Relaxed structures: Sr3Ti2RuO9

In Sr3Ti2RuO9, one Sr atom in 6 (site 2 of 2) was replaced by Rb or Ba. All runs used one cell of 30 atoms, in which the atoms and the lattice relaxed.

Sr3Ti2RuO9 (P-3m1), spin-polarized, relaxed in r2SCAN:
{"group": "P-3m1", "cell": {"a": 5.531, "c": 6.78}, "sites": [["O", "3e", 0, 0.5, 0], ["O", "6i", 0.1675, 0.335, 0.3322], ["Ru", "1b", 0, 0, 0.5], ["Sr", "1a", 0, 0, 0], ["Sr", "2d", "1/3", "2/3", 0.6671], ["Ti", "2d", "1/3", "2/3", 0.1658]]}

Sr3Ti2RuO9 (P-3m1), spin-polarized, relaxed in r2SCAN+rVV10:
{"group": "P-3m1", "cell": {"a": 5.517, "c": 6.762}, "sites": [["O", "3e", 0, 0.5, 0], ["O", "6i", 0.1675, 0.335, 0.3322], ["Ru", "1b", 0, 0, 0.5], ["Sr", "1a", 0, 0, 0], ["Sr", "2d", "1/3", "2/3", 0.6671], ["Ti", "2d", "1/3", "2/3", 0.1658]]}

Rb substituting for Sr (site 2 of 2) in Sr3Ti2RuO9 (P-3m1), 1 in 6, spin-polarized, relaxed in r2SCAN:
30
Lattice="5.5417 0 0 -2.7709 4.7993 0 0 0 13.5838" pbc="T T T"
Sr 0 0 0.037
Ti 2.771 1.6 1.165
O 1.388 0.801 2.254
O 4.154 0.801 2.254
Rb 0 3.2 2.279
O 2.771 3.197 2.254
Ru 0 0 3.392
Sr 2.771 1.6 4.493
O 0 1.571 4.598
O -1.41 4.014 4.598
O 1.41 4.014 4.598
Ti 0 3.2 5.639
Sr 0 0 6.787
O 2.771 0.002 6.813
O 1.387 2.399 6.813
O 4.155 2.399 6.813
Ti 2.771 1.6 7.874
O 1.384 0.799 9.053
O 4.158 0.799 9.053
Sr 0 3.2 9.065
O 2.771 3.202 9.053
Ru 0 0 10.188
O 0 1.597 11.289
Sr 2.771 1.6 11.336
O -1.388 4.001 11.289
O 1.388 4.001 11.289
Ti 0 3.2 12.537
O 2.771 0.026 13.508
O 1.408 2.387 13.508
O 4.134 2.387 13.508

Rb substituting for Sr (site 2 of 2) in Sr3Ti2RuO9 (P-3m1), 1 in 6, spin-polarized, relaxed in PBEsol:
30
Lattice="5.5157 0 0 -2.7579 4.7768 0 0 0 13.5122" pbc="T T T"
Sr 0 0 0.038
Ti 2.758 1.592 1.144
O 1.378 0.795 2.247
O 4.138 0.795 2.247
O 2.758 3.186 2.247
Rb 0 3.185 2.263
Ru 0 0 3.374
Sr 2.758 1.592 4.471
O 0 1.56 4.569
O -1.407 3.997 4.569
O 1.407 3.997 4.569
Ti 0 3.185 5.618
Sr 0 0 6.748
O -1.378 2.389 6.774
O 1.378 2.389 6.774
O 0 4.776 6.774
Ti 2.758 1.592 7.848
O 1.378 0.796 9.004
O 4.137 0.796 9.004
Sr 0 3.185 9.013
O 2.758 3.185 9.004
Ru 0 0 10.133
O 0 1.593 11.235
O -1.378 3.98 11.235
O 1.378 3.98 11.235
Sr 2.758 1.592 11.286
Ti 0 3.185 12.449
O 2.758 0.03 13.442
O 1.405 2.374 13.442
O 4.111 2.374 13.442

Rb substituting for Sr (site 2 of 2) in Sr3Ti2RuO9 (P-3m1), 1 in 6, spin-polarized, relaxed in r2SCAN+rVV10:
30
Lattice="5.5264 0 0 -2.7632 4.786 0 0 0 13.5435" pbc="T T T"
Sr 0 0 0.036
Ti 2.763 1.595 1.155
O 1.383 0.798 2.248
O 4.144 0.798 2.248
O 2.763 3.189 2.248
Rb 0 3.191 2.271
Ru 0 0 3.381
Sr 2.763 1.595 4.479
O 0 1.566 4.584
O -1.407 4.003 4.584
O 1.407 4.003 4.584
Ti 0 3.191 5.625
Sr 0 0 6.767
O 2.763 0 6.792
O -1.382 2.393 6.792
O 1.382 2.393 6.792
Ti 2.763 1.595 7.855
O 1.381 0.797 9.027
O 4.145 0.797 9.027
Sr 0 3.191 9.037
O 2.763 3.191 9.027
Ru 0 0 10.158
O 0 1.595 11.258
Sr 2.763 1.595 11.302
O -1.382 3.989 11.258
O 1.382 3.989 11.258
Ti 0 3.191 12.494
O 2.763 0.028 13.47
O 1.406 2.379 13.47
O 4.121 2.379 13.47

Ba substituting for Sr (site 2 of 2) in Sr3Ti2RuO9 (P-3m1), 1 in 6, spin-polarized, relaxed in r2SCAN:
30
Lattice="5.5511 0 0 -2.7756 4.8074 0 0 0 13.6116" pbc="T T T"
Ti 2.776 1.602 1.111
O 1.395 0.805 2.253
O 4.157 0.805 2.253
Ba 0 3.205 2.275
O 2.776 3.197 2.253
Ru 0 0 3.415
O 0 1.594 4.588
Sr 2.776 1.602 4.559
O -1.395 4.01 4.588
O 1.395 4.01 4.588
Ti 0 3.205 5.701
Sr 0 0 6.81
O 2.776 0 6.824
O -1.388 2.404 6.824
O 1.388 2.404 6.824
Ti 2.776 1.602 7.941
O 1.394 0.805 9.07
O 4.157 0.805 9.07
Sr 0 3.205 9.071
O 2.776 3.197 9.07
Ru 0 0 10.201
O 0 1.61 11.334
Sr 2.776 1.602 11.343
O -1.381 4.002 11.334
O 1.381 4.002 11.334
Ti 0 3.205 12.461
Sr 0 0 13.592
O 2.776 0.013 13.57
O 1.399 2.397 13.57
O 4.152 2.397 13.57

Ba substituting for Sr (site 2 of 2) in Sr3Ti2RuO9 (P-3m1), 1 in 6, spin-polarized, relaxed in PBEsol:
30
Lattice="5.5229 0 0 -2.7615 4.783 0 0 0 13.5395" pbc="T T T"
Ti 2.761 1.594 1.107
O 1.385 0.8 2.245
O 4.138 0.8 2.245
O 2.761 3.184 2.245
Ba 0 3.189 2.259
Ru 0 0 3.395
Sr 2.761 1.594 4.541
O 0 1.585 4.558
O -1.389 3.991 4.558
O 1.389 3.991 4.558
Ti 0 3.189 5.668
Sr 0 0 6.773
O 2.761 0 6.785
O -1.38 2.392 6.785
O 1.38 2.392 6.785
Ti 2.761 1.594 7.904
O 1.386 0.8 9.023
O 4.137 0.8 9.023
Sr 0 3.189 9.017
O 2.761 3.183 9.023
Ru 0 0 10.147
O 0 1.6 11.274
Sr 2.761 1.594 11.289
O -1.376 3.983 11.274
O 1.376 3.983 11.274
Ti 0 3.189 12.391
Sr 0 0 13.521
O 2.761 0.013 13.502
O 1.392 2.385 13.502
O 4.131 2.385 13.502

Ba substituting for Sr (site 2 of 2) in Sr3Ti2RuO9 (P-3m1), 1 in 6, spin-polarized, relaxed in r2SCAN+rVV10:
30
Lattice="5.536 0 0 -2.768 4.7943 0 0 0 13.5742" pbc="T T T"
Ti 2.768 1.598 1.108
O 1.391 0.803 2.247
O 4.145 0.803 2.247
O 2.768 3.188 2.247
Ba 0 3.196 2.268
Ru 0 0 3.405
Sr 2.768 1.598 4.546
O 0 1.59 4.576
O -1.391 3.999 4.576
O 1.391 3.999 4.576
Ti 0 3.196 5.685
Sr 0 0 6.792
O 2.768 0 6.805
O -1.384 2.397 6.805
O 1.384 2.397 6.805
Ti 2.768 1.598 7.919
O 1.391 0.803 9.045
O 4.145 0.803 9.045
Sr 0 3.196 9.046
O 2.768 3.189 9.045
Ru 0 0 10.173
O 0 1.606 11.303
Sr 2.768 1.598 11.311
O -1.377 3.991 11.303
O 1.377 3.991 11.303
Ti 0 3.196 12.427
O 2.768 0.014 13.533
O 1.396 2.39 13.533
O 4.14 2.39 13.533
Sr 0 0 13.555
